Relaxed structures: Ga4SeS3

One point defect at a time was put into Ga4SeS3: Se vacancy; S-on-Se antisite. The perfect cell has 32 atoms. Its lattice was held, and the atoms relaxed.

Ga4SeS3 (Imm2), relaxed in PBE+D3(BJ) (GPAW):
{"group": "Imm2", "cell": {"a": 3.65, "b": 31.223, "c": 6.316}, "sites": [["Ga", "4d", 0, 0.0393, 0.6711], ["Ga", "4d", 0, 0.2107, 0.3337], ["Ga", "4d", 0, 0.2894, 0.3333], ["Ga", "4d", 0, 0.4608, 0.6619], ["S", "4d", 0, 0.176, 0.6671], ["S", "4d", 0, 0.3238, 0.6668], ["S", "4d", 0, 0.4256, 0.3329], ["Se", "4d", 0, 0.0787, 0.3333]]}

A neutral Se vacancy in Ga4SeS3 (Imm2), 32-atom cell, relaxed in PBE+D3(BJ) (GPAW):
31
Lattice="-3.6501 0 -6.3163 -3.6501 0 6.3163 1.825 15.6117 3.1581" pbc="T T T"
Ga -3.617 1.115 -4.157
S -3.617 2.311 -2.106
Ga -3.648 6.614 -2.093
Ga -3.649 9.076 -2.096
Ga -5.476 1.329 -1.07
Ga -1.444 14.248 -1.099
Ga -1.825 1.19 -1.05
S -1.827 5.52 -1.043
S -1.815 10.154 -1.048
Se -1.825 2.353 1.113
Se -5.476 2.456 1.076
Ga -5.471 6.611 1.058
Ga -1.828 6.613 1.058
Ga -5.473 9.071 1.059
Ga -1.827 9.073 1.06
S -1.799 13.237 1.077
Ga -3.651 14.496 1.701
S -3.649 5.525 2.111
S 0 5.539 2.114
S 0.001 10.146 2.11
S -3.65 10.154 2.12
Ga -3.685 1.116 2.159
Ga 0 14.347 2.162
S -3.684 2.311 4.21
Ga -3.651 6.596 4.22
Ga -3.651 9.053 4.217
Se -0.001 13.213 4.311
Ga -2.208 14.248 5.217
S -1.822 5.524 5.269
S -1.834 10.151 5.267
S -1.852 13.237 7.393

A neutral S-on-Se antisite in Ga4SeS3 (Imm2), 32-atom cell, relaxed in PBE+D3(BJ) (GPAW):
32
Lattice="-3.6501 0 -6.3163 -3.6501 0 6.3163 1.825 15.6117 3.1581" pbc="T T T"
Ga -3.645 1.204 -4.183
S -3.652 2.3 -2.104
Ga -3.65 6.585 -2.103
Ga -3.65 9.043 -2.104
Ga -5.475 1.208 -1.073
Ga -1.825 1.213 -1.079
S -1.824 5.502 -1.055
S -1.824 10.125 -1.054
Ga -1.804 14.364 -1.036
Ga -5.473 6.589 1.05
Ga -1.827 6.589 1.049
Se -5.475 2.449 1.054
Se -1.825 2.436 1.057
Ga -5.472 9.046 1.052
Ga -1.828 9.046 1.051
S -1.824 13.273 1.056
Ga -3.656 1.204 2.133
S -3.65 5.507 2.105
S 0 5.512 2.105
S -3.65 10.131 2.104
S 0 10.12 2.103
Ga -3.65 14.361 2.101
Ga 0 14.369 2.077
S -3.648 2.3 4.213
Ga -3.65 6.586 4.211
Ga -3.65 9.045 4.208
Se 0 13.137 4.209
S -3.65 13.283 4.21
S -1.826 5.503 5.261
S -1.826 10.124 5.262
Ga -1.846 14.364 5.28
S -1.826 13.273 7.372
